Crystal record: VPd2Ni (P4/mmm)

VPd2Ni was modelled from VPd2Au (P4/mmm) by replacing Au by Ni.

The geometry is from r2SCAN (our DFT code, 500 eV cutoff) under symmetry constraints. Single-point runs followed with PBEsol+SOC (VASP). Values from the hybrid HSE06 (our DFT code) and PBEsol (our DFT code) follow a separate relaxation.

Computing times, on virtual CPUs of a shared AMD EPYC server
Method | k-points | One run
r2SCAN (our DFT code) | 14×14×5 | 31 s on 1 CPU
r2SCAN (VASP) | 14×14×5 | not given
PBEsol (our DFT code) | 14×14×5 | 24 s on 1 CPU
PBEsol+SOC (VASP) | 14×14×5 | not given
r2SCAN+rVV10 (VASP) | 14×14×5 | not given
HSE06 (our DFT code) | 11×11×4 | 64 s on 2 CPUs
RPA@r2SCAN (VASP) | n/a | not given
PBEsol+DMFT (w2dynamics) | 22×22×8 | not given
One run is the wall time to compute the 4-atom cell from scratch, at fixed geometry with those k-points, plus any analysis of its bands, orbitals and charges, which differs between methods. The RPA's time for a cell covers about twenty starts of its program, on the primitive cell and several k-meshes, which count as one run. DMFT's k-points and times are for primitive cells, which can have fewer atoms, and one run covers its bands and all the iterations of its loop.

The properties listed below are for a state with no moment on Ni. The Fermi velocity is from interpolated bands, which at times puts it 10 to 20% too low. HSE06 tends to make a metal's bands too wide and its moments too large, so a GGA is often nearer to measurement. The density of states is a broadened average over interpolated bands, and can be 20% or more from the value at the Fermi level itself.

Property | r2SCAN | HSE06 | PBEsol | PBEsol+SOC
Formation energy (eV/atom) | −0.085 | −0.083 | −0.128 | n/a
Volume per atom (Å³) | 13.30 | 13.27 | 13.07 | n/a
Bulk modulus (GPa) | n/a | 196 | 216 | n/a
Density of states at E_F (states/eV per atom) | 1.22 | 0.77 | 1.27 | 1.33
Shear modulus (GPa) | n/a | 71 | 91 | n/a
Debye temperature from elasticity (K) | n/a | 374 | 421 | n/a
Highest phonon at Γ (cm⁻¹) | 264 | n/a | 269 | n/a
Mean Fermi velocity (10⁵ m/s) | 3.2 | 4.7 | 3.1 | n/a

It has no band gap in r2SCAN, and the states at the Fermi level are mainly Ni d, V d and Pd d. It has none in HSE06 either. The machine-learned potential SevenNet-l3i5 disagrees on the shear modulus, giving 48 GPa. Dynamical mean-field theory (PBEsol+DMFT in w2dynamics; U = 8.5 eV and J = 0.93 eV on Ni d; U = 5.1 eV and J = 0.7 eV on Pd d; U = 4.9 eV and J = 0.64 eV on V d) describes the paramagnet at 600 K. Such results depend on U and J. The paramagnet is a Fermi liquid. It has a mass enhancement of 1.9 and no large unscreened d moment.

At 0 K, r2SCAN finds no imaginary vibration at the zone centre, though the machine-learned potential SevenNet-l3i5 finds it unstable, with imaginary vibration in a supercell of 64 atoms (down to 49i cm⁻¹). The RPA's numerical error is about 5 meV per atom in a crystal with a clear gap and 15 in one without, or at times three times that, so it doesn't resolve smaller differences. Its formation energies count from magnetic elements whose own energies can be 0.1 to 0.2 eV per atom off. In RPA@r2SCAN (VASP), at the r2SCAN geometry, this crystal's formation energy from the elements is −0.143 eV/atom.

The crystal is tetragonal (P4/mmm). Its primitive cell in fractional coordinates:
a, b, c = 2.678, 2.678, 7.419 Å; α, β, γ = 90°, 90°, 90°
V 0 0 0
Pd 0.5 0.5 0.2515
Pd 0.5 0.5 0.7485
Ni 0 0 0.5